Relaxed structures from a DFT study of interstitial P in Ga2O3 (C2/m)

They can include metastable forms and reference structures, such as a clean host or a free molecule. Learned potentials proposed many of the starting structures, and made any amorphous part.

A periodic cell (Ga64O96P, charge -1), relaxed in r2SCAN:
161
Lattice="0 -12.1589 0 10.8679 0 5.6456 -2.7772 -6.0795 11.2817" pbc="T T T"
Ga 0.589 -12.158 1.312
O -0.296 -7.603 1.373
O -0.296 -4.554 1.373
Ga 0.718 -9.121 1.68
Ga 0.686 -6.078 1.669
Ga 0.719 -3.035 1.679
O 3.767 -10.545 2.118
O 3.766 -1.617 2.116
O 3.584 -7.595 2.216
O 3.584 -4.568 2.215
P 1.308 -12.161 3.389
O 1.18 -6.081 3.429
O 1.169 -9.031 3.451
O 1.17 -3.132 3.45
O 2.856 -12.16 3.577
Ga 4.02 -10.69 3.989
Ga 4.047 -7.616 3.992
Ga 4.045 -4.545 3.991
Ga 4.02 -1.472 3.987
O 5.145 -12.161 4.328
O 5.034 -9.139 4.282
O 5.034 -6.08 4.273
O 5.033 -3.023 4.281
Ga 6.985 -12.159 4.576
Ga 6.932 -9.119 4.59
Ga 0.819 -7.558 4.602
Ga 6.937 -6.079 4.606
Ga 0.817 -4.605 4.603
Ga 6.932 -3.039 4.589
Ga 0.75 -13.84 4.738
Ga 0.744 -10.485 4.738
O 8.84 -12.161 5.275
O 8.815 -9.102 5.276
O 2.713 -7.577 5.301
O 8.839 -6.081 5.293
O 2.712 -4.584 5.301
O 8.815 -3.06 5.276
O 2.744 -13.799 5.431
O 2.745 -10.523 5.432
O 6.788 -10.629 6.01
O 0.616 -9.062 6.04
O 6.782 -7.591 5.992
O 0.646 -6.082 5.985
O 6.783 -4.57 5.992
O 0.616 -3.103 6.041
O 6.787 -1.532 6.01
O 0.65 -12.161 6.143
Ga 2.521 -12.16 6.734
Ga 8.626 -10.618 6.69
Ga 2.575 -9.113 6.734
Ga 8.671 -7.597 6.673
Ga 2.571 -6.081 6.674
Ga 8.672 -4.564 6.674
Ga 2.575 -3.048 6.734
Ga 8.626 -1.543 6.688
O 10.52 -10.574 6.89
O 10.521 -1.584 6.891
O -1.695 -13.677 7.045
O -1.695 -10.651 7.045
O -1.707 -7.602 7.017
O 4.475 -6.079 7.039
O -1.707 -4.567 7.017
O 4.438 -12.158 7.067
O 4.481 -9.097 7.075
O 4.482 -3.062 7.075
Ga -0.725 -15.207 7.334
Ga 5.444 -13.677 7.307
Ga 5.444 -10.638 7.308
Ga -0.725 -9.121 7.333
Ga 5.485 -7.588 7.327
Ga -0.702 -6.085 7.267
Ga 5.485 -4.57 7.327
Ga -0.696 -12.165 7.385
O 8.339 -12.16 7.845
O 8.28 -9.097 7.844
O 2.194 -7.588 7.841
O 8.299 -6.081 7.837
O 2.194 -4.574 7.842
O 8.281 -3.063 7.843
O 2.172 -13.695 7.911
O 2.171 -10.626 7.911
O -0.181 -6.086 9.012
O -0.213 -15.186 9.085
O 5.947 -13.679 9.082
O -0.234 -12.165 9.148
O 5.947 -10.644 9.082
O -0.213 -9.144 9.084
O 5.964 -7.598 9.098
O 5.964 -4.567 9.097
Ga 8.768 -12.162 9.632
Ga 8.737 -9.091 9.615
Ga 2.686 -7.599 9.605
Ga 8.756 -6.082 9.612
Ga 2.685 -4.569 9.606
Ga 8.739 -3.07 9.614
Ga 2.673 -13.682 9.656
Ga 2.672 -10.645 9.656
O 3.676 -15.205 9.904
O 9.71 -13.712 9.94
O 3.671 -12.163 9.943
O 9.707 -10.61 9.939
O 3.676 -9.122 9.904
O 9.761 -7.59 9.916
O 3.687 -6.084 9.884
O 9.76 -4.573 9.915
Ga -0.523 -16.73 10.189
Ga 5.568 -15.202 10.242
Ga 5.579 -12.162 10.237
Ga 5.568 -9.124 10.243
Ga -0.523 -7.602 10.189
Ga -0.583 -13.69 10.281
Ga -0.583 -10.641 10.28
Ga 5.574 -6.083 10.254
O 1.342 -16.715 10.873
O 7.438 -15.21 10.948
O 1.325 -13.671 10.947
O 7.451 -12.163 10.948
O 1.325 -10.654 10.947
O 7.437 -9.115 10.949
O 1.343 -7.612 10.872
O 7.448 -6.083 10.942
O -0.688 -6.084 11.512
O -0.734 -15.207 11.638
O 5.411 -13.672 11.637
O 5.412 -10.654 11.638
O -0.734 -9.119 11.636
O 5.389 -7.607 11.637
O 5.39 -4.56 11.637
O -0.739 -12.163 11.669
Ga 1.203 -15.16 12.292
Ga 7.277 -13.682 12.338
Ga 7.278 -10.646 12.338
Ga 1.203 -9.162 12.29
Ga 7.256 -7.609 12.333
Ga 1.188 -6.081 12.344
Ga 7.257 -4.559 12.333
Ga 1.157 -12.162 12.368
O 3.121 -15.163 12.613
O 3.12 -9.161 12.613
O 3.102 -6.081 12.621
O 3.075 -12.161 12.665
Ga 4.052 -16.706 12.95
Ga 4.05 -7.617 12.949
Ga 4.094 -13.662 12.956
Ga 4.095 -10.661 12.956
O 6.917 -15.2 13.501
O 6.908 -12.164 13.5
O 6.917 -9.127 13.5
O 6.885 -6.084 13.474
O 4.568 -16.701 14.711
O 4.537 -13.669 14.73
O 4.537 -10.649 14.73
O 4.568 -7.618 14.709
Ga 7.38 -6.087 15.228
Ga 7.391 -15.217 15.277
Ga 7.392 -12.166 15.269
Ga 7.39 -9.115 15.277
O 8.407 -16.74 15.517
O 8.407 -7.592 15.517
O 8.382 -13.69 15.562
O 8.382 -10.641 15.561

A periodic cell (Ga64O96P, charge +1), relaxed in r2SCAN:
161
Lattice="0 -12.1589 0 10.8679 0 5.6456 -2.7772 -6.0795 11.2817" pbc="T T T"
Ga 0.535 -12.326 1.159
O -0.323 -4.657 1.34
O -0.293 -10.709 1.352
O -0.281 -7.689 1.372
Ga 0.65 -3.141 1.643
Ga 0.743 -9.207 1.707
Ga 0.69 -6.16 1.663
O 3.863 -10.571 2.118
O 3.57 -7.584 2.225
O 3.569 -4.532 2.189
O 3.233 -1.221 2.555
P 1.737 -12.826 2.966
O 1.924 -11.339 3.383
O 1.205 -6.106 3.421
O 1.153 -3.21 3.401
O 1.163 -9.019 3.486
Ga 3.952 -10.615 3.971
Ga 4.039 -7.593 4.006
Ga 4.012 -4.566 3.972
O -1.003 -10.672 4.228
O 5.059 -3.063 4.221
Ga 4.174 -1.501 4.239
O 5.051 -12.089 4.303
O 5.016 -9.118 4.285
O 5.033 -6.067 4.26
Ga 6.961 -12.126 4.59
Ga 6.927 -9.114 4.595
Ga 0.819 -7.555 4.622
Ga 6.943 -6.088 4.593
Ga 0.815 -4.631 4.589
Ga 6.963 -3.068 4.572
Ga 0.77 -13.837 4.728
Ga 0.859 -10.493 4.747
O 8.835 -12.158 5.277
O 8.829 -9.134 5.287
O 2.723 -7.57 5.337
O 8.834 -6.103 5.281
O 2.714 -4.554 5.3
O 8.794 -3.085 5.255
O 2.8 -13.703 5.453
O 2.793 -10.541 5.473
O 0.685 -12.14 5.959
O 6.784 -10.639 6.003
O 6.785 -7.613 5.995
O 0.663 -6.072 5.988
O 6.772 -4.585 5.978
O 0.655 -3.074 6.029
O 6.736 -1.524 5.984
O 0.66 -9.062 6.065
Ga 8.654 -10.654 6.69
Ga 8.681 -7.639 6.681
Ga 2.575 -6.078 6.697
Ga 8.648 -4.609 6.671
Ga 2.576 -3.04 6.744
Ga 8.554 -1.58 6.689
Ga 2.559 -12.136 6.758
Ga 2.588 -9.087 6.767
O 10.42 -1.713 6.844
O -1.651 -13.654 6.979
O -1.653 -10.628 7.01
O -1.689 -7.589 7.042
O -1.694 -4.553 7.02
O 4.486 -3.044 7.04
O 4.466 -12.154 7.083
O 4.481 -9.095 7.113
O 4.474 -6.074 7.051
Ga -0.714 -15.191 7.309
Ga -0.65 -12.142 7.298
Ga 5.468 -10.629 7.323
Ga -0.695 -9.101 7.339
Ga 5.49 -7.582 7.332
Ga -0.691 -6.068 7.264
Ga 5.484 -4.561 7.324
Ga 5.459 -13.676 7.359
O 8.306 -12.188 7.842
O 8.287 -6.126 7.836
O 2.2 -4.562 7.842
O 8.235 -3.107 7.843
O 2.149 -13.67 7.892
O 2.14 -10.628 7.908
O 8.32 -9.153 7.861
O 2.191 -7.577 7.899
O -0.142 -6.073 9.004
O -0.21 -15.165 9.066
O 5.979 -13.674 9.107
O -0.219 -12.156 9.079
O 5.941 -10.638 9.1
O -0.193 -9.111 9.108
O 5.95 -7.592 9.108
O 5.941 -4.559 9.1
Ga 2.666 -13.671 9.647
Ga 8.802 -12.172 9.614
Ga 2.691 -10.654 9.638
Ga 8.822 -9.147 9.628
Ga 8.753 -6.104 9.608
Ga 2.73 -4.547 9.588
Ga 8.755 -3.077 9.602
Ga 2.688 -7.598 9.661
O 3.694 -15.176 9.876
O 9.775 -13.717 9.869
O 3.682 -12.166 9.933
O 9.768 -7.601 9.943
O 3.673 -6.079 9.942
O 9.76 -4.591 9.912
O 3.654 -9.124 9.974
Ga -0.534 -16.693 10.156
Ga -0.585 -10.654 10.23
Ga 5.587 -9.12 10.243
Ga -0.537 -7.566 10.169
Ga 5.584 -15.191 10.258
Ga -0.582 -13.672 10.251
Ga 5.594 -12.151 10.256
Ga 5.581 -6.073 10.256
O 1.366 -16.679 10.843
O 7.459 -15.198 10.945
O 1.316 -13.66 10.932
O 7.484 -12.135 10.937
O 1.316 -10.66 10.911
O 7.48 -9.134 10.938
O 7.449 -6.08 10.944
O 1.347 -7.598 11.028
O -0.666 -6.03 11.459
O -0.714 -15.218 11.65
O 5.429 -13.648 11.645
O -0.74 -12.154 11.641
O 5.403 -7.62 11.643
O 5.382 -4.552 11.646
O 5.396 -10.619 11.655
O -0.721 -9.075 11.673
Ga 1.168 -9.218 12.208
Ga 1.226 -5.95 12.198
Ga 1.199 -15.13 12.301
Ga 7.302 -13.662 12.336
Ga 7.293 -10.628 12.343
Ga 7.287 -7.603 12.32
Ga 7.264 -4.544 12.33
Ga 1.14 -12.169 12.352
O 3.119 -15.137 12.584
O 3.053 -12.139 12.648
O 3.005 -9.082 12.715
O 3.071 -6.103 12.664
Ga 4.025 -16.692 12.947
Ga 4.095 -13.635 12.947
Ga 4.039 -10.617 12.939
Ga 4.092 -7.598 12.954
O 6.942 -15.181 13.495
O 6.943 -12.145 13.494
O 6.939 -9.104 13.501
O 6.882 -6.076 13.461
O 4.532 -16.699 14.708
O 4.529 -13.675 14.723
O 4.531 -10.653 14.699
O 4.52 -7.591 14.732
Ga 7.356 -6.053 15.21
Ga 7.394 -15.189 15.276
Ga 7.398 -12.138 15.27
Ga 7.392 -9.083 15.282
O 8.396 -16.721 15.538
O 8.391 -13.665 15.553
O 8.393 -10.607 15.559
O 8.4 -7.547 15.556

A periodic cell (Ga64O96P, charge +3), relaxed in r2SCAN:
161
Lattice="0 -12.1589 0 10.8679 0 5.6456 -2.7772 -6.0795 11.2817" pbc="T T T"
Ga 0.542 -12.284 1.012
O -0.285 -10.727 1.394
O -0.26 -7.672 1.407
O -0.326 -4.646 1.439
Ga 0.563 -3.106 1.406
Ga 0.74 -9.206 1.669
Ga 0.723 -6.151 1.69
O 3.538 -10.655 2.171
O 3.522 -7.595 2.225
O 3.532 -4.512 2.178
O 3.394 -1.307 2.508
P 1.827 -1.122 2.623
O 1.311 -2.544 3.147
O 1.212 -9.181 3.45
O 1.21 -6.082 3.46
O 1.397 -12.307 3.749
Ga 4.019 -4.567 3.95
Ga 4.019 -10.617 3.962
Ga 4.051 -7.598 3.989
O 5.038 -9.123 4.249
O -1.025 -4.544 4.215
O 5.056 -3.068 4.246
O 5.065 -12.104 4.293
O -1.035 -10.684 4.255
O -1.054 -7.613 4.282
O 5.026 -6.068 4.251
Ga 4.18 -1.506 4.32
Ga 6.977 -12.131 4.581
Ga 6.955 -9.116 4.593
Ga 0.854 -7.642 4.584
Ga 6.947 -6.096 4.59
Ga 6.969 -3.078 4.559
Ga 0.82 -10.579 4.72
Ga 0.789 -4.715 4.748
Ga 0.638 -13.663 5.004
O 2.661 -4.506 5.235
O 8.84 -12.149 5.271
O 2.712 -10.648 5.319
O 8.852 -9.13 5.301
O 2.719 -7.609 5.308
O 8.844 -6.099 5.301
O 8.803 -3.088 5.264
O 2.694 -13.731 5.42
O 6.788 -10.638 5.989
O 0.666 -9.107 6.024
O 6.794 -7.616 5.986
O 0.672 -6.138 6.024
O 6.77 -4.592 5.976
O 0.604 -3.108 5.993
O 6.722 -1.53 5.976
O 0.618 -12.118 6.12
Ga 8.648 -10.65 6.691
Ga 2.581 -9.123 6.719
Ga 8.692 -7.632 6.687
Ga 2.571 -6.128 6.727
Ga 8.625 -4.611 6.677
Ga 2.583 -3.055 6.748
Ga 8.516 -1.561 6.685
Ga 2.558 -12.158 6.786
O 10.378 -1.628 6.842
O -1.667 -13.673 6.949
O 4.461 -12.178 7.029
O -1.7 -10.613 7.027
O 4.471 -9.131 7.029
O -1.703 -7.612 7.026
O 4.461 -6.091 7.011
O -1.692 -4.583 6.976
O 4.479 -3.048 7.011
Ga -0.763 -15.215 7.326
Ga 5.47 -10.652 7.307
Ga -0.691 -9.112 7.301
Ga 5.476 -7.61 7.3
Ga -0.711 -6.102 7.263
Ga 5.47 -4.576 7.305
Ga 5.46 -13.689 7.367
Ga -0.769 -12.136 7.388
O 8.266 -12.178 7.84
O 2.209 -4.579 7.827
O 8.25 -3.094 7.846
O 2.151 -13.699 7.892
O 2.186 -10.632 7.87
O 8.336 -9.149 7.862
O 2.203 -7.623 7.886
O 8.308 -6.12 7.85
O -0.104 -6.067 8.971
O -0.202 -15.161 9.052
O 5.974 -13.681 9.109
O -0.226 -12.158 9.115
O 5.924 -10.652 9.084
O -0.176 -9.12 9.065
O 5.921 -7.609 9.077
O 5.918 -4.564 9.079
Ga 8.755 -12.164 9.605
Ga 2.692 -10.656 9.623
Ga 8.815 -9.142 9.63
Ga 2.707 -7.61 9.646
Ga 8.808 -6.095 9.608
Ga 2.728 -4.548 9.588
Ga 8.758 -3.056 9.604
Ga 2.644 -13.682 9.662
O 3.681 -15.179 9.89
O 9.796 -13.688 9.854
O 3.665 -12.177 9.911
O 3.664 -6.081 9.941
O 3.657 -9.136 9.968
Ga -0.524 -16.689 10.12
Ga -0.505 -7.567 10.106
Ga 5.574 -15.201 10.245
Ga -0.577 -10.638 10.222
Ga 5.581 -9.128 10.225
Ga 5.584 -6.084 10.223
Ga -0.589 -13.675 10.272
Ga 5.571 -12.16 10.254
O 1.374 -16.66 10.87
O 7.462 -15.206 10.931
O 7.458 -12.153 10.94
O 1.32 -10.655 10.896
O 7.466 -9.129 10.924
O 7.472 -6.078 10.908
O 1.3 -13.669 10.951
O 1.36 -7.597 11.012
O -0.642 -6.012 11.385
O -0.733 -15.217 11.614
O 5.386 -10.635 11.644
O -0.71 -9.067 11.616
O 5.392 -7.603 11.621
O 5.388 -4.552 11.627
O 5.395 -13.675 11.652
O -0.745 -12.137 11.653
Ga 1.208 -9.219 12.192
Ga 1.248 -5.941 12.173
Ga 1.141 -15.167 12.33
Ga 7.263 -13.669 12.34
Ga 1.129 -12.174 12.347
Ga 7.26 -10.629 12.338
Ga 7.273 -7.608 12.291
Ga 7.263 -4.552 12.304
O 3.044 -15.192 12.656
O 3.032 -12.148 12.652
O 3.024 -9.088 12.719
O 3.056 -6.076 12.705
Ga 4.071 -16.696 12.946
Ga 4.044 -13.667 12.945
Ga 4.044 -10.634 12.938
Ga 4.092 -7.588 12.948
O 6.878 -6.082 13.432
O 6.959 -15.199 13.487
O 6.959 -12.147 13.501
O 6.901 -9.098 13.485
O 4.562 -16.703 14.71
O 4.531 -13.681 14.713
O 4.534 -10.664 14.698
O 4.53 -7.594 14.727
Ga 7.369 -9.076 15.249
Ga 7.337 -6.057 15.179
Ga 7.396 -15.192 15.271
Ga 7.397 -12.132 15.282
O 8.395 -16.736 15.534
O 8.392 -13.665 15.547
O 8.382 -10.588 15.603
O 8.404 -7.544 15.556

A periodic cell (Ga64O96P, charge +5), relaxed in r2SCAN:
161
Lattice="0 -12.1589 0 10.8679 0 5.6456 -2.7772 -6.0795 11.2817" pbc="T T T"
Ga 0.001 -9.095 0.565
O -0.29 -4.57 1.381
O -0.287 -1.498 1.379
Ga 0.69 -3.034 1.641
Ga 0.681 -12.116 1.652
Ga 0.682 -6.106 1.658
P 2.476 -9.115 2.211
O 3.545 -4.595 2.162
O 3.546 -1.483 2.161
O 3.37 -10.378 2.352
O 3.378 -7.858 2.353
O 1.374 -9.113 3.262
O 1.194 -12.131 3.414
O 1.202 -6.106 3.417
O 1.203 -3.039 3.405
Ga 4.043 -4.558 3.934
Ga 4.043 -1.521 3.933
Ga 4.114 -10.644 4.14
Ga 4.116 -7.596 4.142
O 5.065 -12.161 4.193
O 5.064 -6.077 4.194
O 5.029 -3.039 4.232
O 5.093 -9.121 4.288
Ga 0.826 -13.686 4.545
Ga 0.829 -4.554 4.548
Ga 6.97 -12.191 4.627
Ga 0.768 -10.707 4.629
Ga 0.772 -7.54 4.62
Ga 6.968 -6.05 4.625
Ga 6.95 -3.04 4.577
Ga 6.974 -9.121 4.688
O 2.712 -13.661 5.239
O 2.713 -4.578 5.241
O 8.825 -12.175 5.34
O 2.675 -10.626 5.276
O 8.972 -9.125 5.347
O 2.677 -7.62 5.278
O 8.822 -6.07 5.343
O 8.831 -3.044 5.295
O 0.626 -9.124 5.878
O 0.638 -12.171 5.968
O 6.753 -10.635 6.019
O 6.749 -7.608 6.02
O 0.64 -6.077 5.965
O 6.759 -4.554 5.983
O 0.661 -3.043 5.969
O 6.762 -1.531 5.985
Ga 2.528 -12.156 6.636
Ga 2.526 -6.092 6.638
Ga 2.551 -3.044 6.575
Ga 2.504 -9.125 6.689
Ga 8.662 -4.537 6.695
Ga 8.666 -1.539 6.695
Ga 8.552 -10.716 6.808
Ga 8.538 -7.515 6.821
O 4.427 -12.159 6.991
O -1.696 -10.653 6.981
O 4.415 -9.127 7
O -1.696 -7.603 6.978
O 4.425 -6.091 6.99
O 4.407 -3.045 7.047
O -1.672 -13.717 7.121
O 10.463 -10.645 7.08
O 10.448 -7.565 7.099
O -1.669 -4.538 7.113
Ga -0.709 -9.128 7.234
Ga -0.611 -15.207 7.322
Ga 5.434 -13.686 7.281
Ga -0.701 -12.16 7.258
Ga 5.412 -10.639 7.346
Ga 5.408 -7.612 7.346
Ga -0.7 -6.095 7.253
Ga 5.432 -4.565 7.282
O 2.117 -13.693 7.76
O 2.129 -10.65 7.813
O 2.13 -7.601 7.814
O 2.12 -4.556 7.762
O 8.215 -12.229 7.902
O 8.212 -9.119 7.859
O 8.201 -6.001 7.908
O 8.293 -3.037 7.852
O -0.211 -12.134 9.038
O -0.219 -9.13 9.011
O -0.205 -6.126 9.033
O 5.767 -13.704 9.091
O 5.915 -10.644 9.1
O 5.912 -7.609 9.1
O 5.757 -4.546 9.092
O -0.216 -15.208 9.19
Ga 2.72 -13.579 9.432
Ga 2.721 -4.673 9.436
Ga 8.787 -12.167 9.64
Ga 2.634 -10.608 9.571
Ga 8.734 -9.122 9.624
Ga 2.636 -7.645 9.571
Ga 8.79 -6.079 9.641
Ga 8.819 -3.043 9.603
O 9.788 -13.676 9.944
O 3.635 -12.111 9.92
O 9.78 -10.625 9.865
O 3.649 -9.127 9.898
O 9.781 -7.62 9.864
O 3.632 -6.143 9.926
O 9.792 -4.568 9.938
Ga -0.566 -16.829 10.13
O 3.423 -15.204 10.094
Ga -0.558 -13.59 10.141
Ga 5.558 -12.152 10.246
Ga -0.597 -10.607 10.181
Ga -0.597 -7.651 10.176
Ga 5.556 -6.1 10.248
Ga 5.58 -15.203 10.266
Ga 5.557 -9.127 10.265
O 1.356 -16.774 10.874
O 7.468 -15.205 10.896
O 1.354 -13.631 10.872
O 7.45 -12.171 10.945
O 1.29 -10.635 10.878
O 1.291 -7.615 10.878
O 7.449 -6.08 10.94
O 7.425 -9.125 10.953
Ga 2.053 -15.202 11.551
O 5.383 -13.676 11.619
O -0.716 -12.266 11.638
O -0.75 -9.123 11.598
O -0.715 -5.978 11.633
O 5.385 -4.572 11.62
O 5.371 -10.667 11.665
O 5.37 -7.583 11.665
O -0.834 -15.19 12.032
Ga 1.178 -12.07 12.204
Ga 1.18 -6.172 12.199
Ga 7.325 -13.668 12.257
Ga 1.116 -9.118 12.313
Ga 7.325 -4.589 12.255
Ga 7.25 -10.651 12.37
Ga 7.25 -7.608 12.367
O 3.014 -9.115 12.639
O 3.022 -12.226 12.704
O 3.022 -6.006 12.708
O 3.208 -15.196 12.905
Ga 4.01 -10.638 12.945
Ga 4.012 -7.591 12.947
Ga 4.217 -16.771 13.052
Ga 4.216 -13.617 13.05
O 6.815 -15.208 13.342
O 6.944 -12.227 13.526
O 6.918 -9.13 13.512
O 6.942 -6.034 13.518
O 4.524 -10.647 14.705
O 4.527 -7.591 14.706
O 4.657 -16.71 14.815
O 4.65 -13.688 14.815
Ga 7.224 -15.223 15.048
Ga 7.363 -12.206 15.316
Ga 7.391 -9.135 15.278
Ga 7.363 -6.066 15.308
O 8.38 -10.684 15.561
O 8.38 -7.585 15.557
O 8.352 -16.61 15.7
O 8.352 -13.831 15.731

A periodic cell (Ga64O96P, atomic moments summing to 0.7 μB), relaxed in r2SCAN:
161
Lattice="0 -12.1589 0 10.8679 0 5.6456 -2.7772 -6.0795 11.2817" pbc="T T T"
Ga 0.546 -12.162 1.181
O -0.288 -7.611 1.386
O -0.287 -4.55 1.387
Ga 0.723 -9.127 1.68
Ga 0.691 -6.08 1.663
Ga 0.724 -3.033 1.68
O 3.766 -10.559 2.122
O 3.766 -1.609 2.119
O 3.576 -7.601 2.215
O 3.576 -4.566 2.214
P 1.263 -12.151 3.288
O 1.19 -6.08 3.425
O 2.77 -12.162 3.506
O 1.156 -9.117 3.47
O 1.157 -3.04 3.471
Ga 4.018 -10.678 3.98
Ga 4.052 -7.614 3.987
Ga 4.052 -4.552 3.986
Ga 4.017 -1.485 3.976
O 5.102 -12.162 4.32
O 5.029 -9.14 4.286
O 5.039 -6.083 4.271
O 5.028 -3.024 4.284
Ga 6.964 -12.161 4.572
Ga 6.934 -9.117 4.584
Ga 0.83 -7.57 4.594
Ga 6.944 -6.082 4.604
Ga 0.829 -4.591 4.595
Ga 6.933 -3.045 4.582
Ga 0.724 -13.812 4.835
Ga 0.717 -10.511 4.832
O 8.843 -12.162 5.268
O 8.816 -9.104 5.274
O 2.708 -7.593 5.291
O 8.845 -6.083 5.296
O 2.708 -4.57 5.29
O 8.816 -3.061 5.273
O 2.703 -13.771 5.397
O 2.706 -10.55 5.4
O 6.779 -10.636 5.999
O 6.786 -7.594 5.991
O 0.655 -6.082 5.975
O 6.786 -4.569 5.99
O 6.78 -1.526 5.997
O 0.634 -12.164 6.119
O 0.616 -9.059 6.064
O 0.617 -3.107 6.066
Ga 2.541 -12.158 6.747
Ga 8.613 -10.618 6.677
Ga 2.579 -9.11 6.732
Ga 8.674 -7.6 6.675
Ga 2.566 -6.081 6.674
Ga 8.674 -4.564 6.676
Ga 2.579 -3.051 6.733
Ga 8.615 -1.546 6.673
O 10.51 -10.571 6.898
O 10.511 -1.592 6.895
O -1.686 -13.683 7.027
O -1.686 -10.647 7.028
O -1.706 -7.597 7.016
O 4.471 -6.079 7.024
O -1.705 -4.573 7.016
O 4.445 -12.158 7.052
O 4.479 -9.105 7.058
O 4.479 -3.053 7.055
Ga 5.452 -13.677 7.309
Ga 5.452 -10.638 7.31
Ga -0.735 -9.113 7.35
Ga 5.481 -7.589 7.319
Ga -0.692 -6.085 7.256
Ga 5.48 -4.568 7.317
Ga -0.735 -15.216 7.351
Ga -0.717 -12.165 7.396
O 8.333 -12.162 7.834
O 8.284 -9.104 7.844
O 2.198 -7.589 7.84
O 8.314 -6.082 7.84
O 2.199 -4.573 7.84
O 8.286 -3.058 7.843
O 2.173 -13.69 7.895
O 2.17 -10.63 7.896
O -0.168 -6.086 9.001
O -0.206 -15.183 9.091
O 5.952 -13.676 9.079
O -0.225 -12.166 9.144
O 5.953 -10.648 9.081
O -0.207 -9.148 9.091
O 5.964 -7.602 9.086
O 5.963 -4.563 9.085
Ga 8.749 -12.162 9.618
Ga 8.752 -9.098 9.61
Ga 2.696 -7.599 9.603
Ga 8.781 -6.083 9.613
Ga 2.695 -4.569 9.604
Ga 8.756 -3.063 9.609
Ga 2.67 -13.683 9.651
Ga 2.67 -10.645 9.651
O 3.679 -15.2 9.893
O 9.741 -13.692 9.925
O 3.669 -12.163 9.928
O 9.732 -10.628 9.926
O 3.679 -9.127 9.893
O 9.781 -7.599 9.913
O 3.695 -6.084 9.881
O 9.781 -4.565 9.912
Ga -0.512 -16.731 10.177
Ga 5.574 -15.2 10.234
Ga 5.576 -12.162 10.239
Ga 5.573 -9.124 10.236
Ga -0.512 -7.601 10.176
Ga 5.585 -6.082 10.24
Ga -0.581 -13.69 10.287
Ga -0.581 -10.642 10.287
O 1.351 -16.716 10.875
O 7.453 -15.202 10.939
O 1.326 -13.674 10.945
O 7.455 -12.165 10.946
O 1.326 -10.655 10.945
O 7.451 -9.123 10.941
O 1.351 -7.612 10.873
O 7.461 -6.083 10.929
O -0.673 -6.085 11.496
O -0.729 -15.216 11.643
O 5.414 -13.674 11.634
O 5.415 -10.654 11.635
O -0.729 -9.113 11.642
O 5.399 -7.611 11.626
O 5.4 -4.555 11.626
O -0.736 -12.165 11.665
Ga 1.207 -15.164 12.292
Ga 7.277 -13.684 12.337
Ga 7.277 -10.644 12.337
Ga 1.208 -9.162 12.289
Ga 7.262 -7.609 12.321
Ga 1.21 -6.084 12.321
Ga 7.263 -4.558 12.32
Ga 1.16 -12.164 12.367
O 3.121 -15.169 12.613
O 3.121 -9.159 12.612
O 3.115 -6.083 12.617
O 3.074 -12.164 12.661
Ga 4.066 -16.707 12.942
Ga 4.064 -7.619 12.941
Ga 4.094 -13.665 12.951
Ga 4.095 -10.663 12.952
O 6.929 -15.205 13.498
O 6.923 -12.164 13.498
O 6.929 -9.123 13.498
O 6.877 -6.084 13.457
O 4.556 -16.708 14.711
O 4.538 -13.672 14.726
O 4.538 -10.652 14.726
O 4.555 -7.615 14.71
Ga 7.369 -6.084 15.204
Ga 7.395 -15.219 15.277
Ga 7.394 -12.166 15.27
Ga 7.395 -9.11 15.278
O 8.409 -16.748 15.528
O 8.408 -7.58 15.527
O 8.387 -13.691 15.561
O 8.386 -10.639 15.561
